Relaxed structures: AgSe

One point defect at a time was put into AgSe: Se vacancy; Ag vacancy. The perfect cell has 32 atoms. Its lattice was held, and the atoms relaxed.

A neutral Se vacancy in AgSe (F-43m), 32-atom cell, relaxed in PBEsol (VASP):
{"group": "I-43m", "cell": {"a": 11.683}, "sites": [["Ag", "8c", 0.1585, 0.1585, 0.8415], ["Ag", "24g", 0.113, 0.3712, 0.6288], ["Se", "6b", 0, 0, 0.5], ["Se", "24g", 0.0121, 0.2464, 0.2464]]}

A neutral Ag vacancy in AgSe (F-43m), 32-atom cell, relaxed in PBEsol (VASP):
{"group": "I-43m", "cell": {"a": 11.683}, "sites": [["Ag", "6b", 0, 0, 0.5], ["Ag", "24g", 0.0178, 0.2424, 0.2424], ["Se", "8c", 0.095, 0.095, 0.095], ["Se", "24g", 0.1247, 0.1247, 0.6315]]}
